Relaxed structures: WMoSeTe3

In WMoSeTe3, every W atom was replaced by V, Nb or Pt. Each began in the structure of WMoSeTe3, and the atoms and the lattice relaxed within its symmetry.

VMoSeTe3 (P3m1), held on the lattice of WMoSeTe3, spin-polarized, relaxed in rev-vdW-DF2 (VASP):
{"group": "P3m1", "cell": {"a": 3.477, "c": 13.816}, "sites": [["Mo", "1c", "2/3", "1/3", 0.7384], ["Se", "1b", "1/3", "2/3", 0.6227], ["Te", "1b", "1/3", "2/3", 0.8728], ["Te", "1c", "2/3", "1/3", 0.1263], ["Te", "1c", "2/3", "1/3", 0.3843], ["V", "1b", "1/3", "2/3", 0.2555]]}
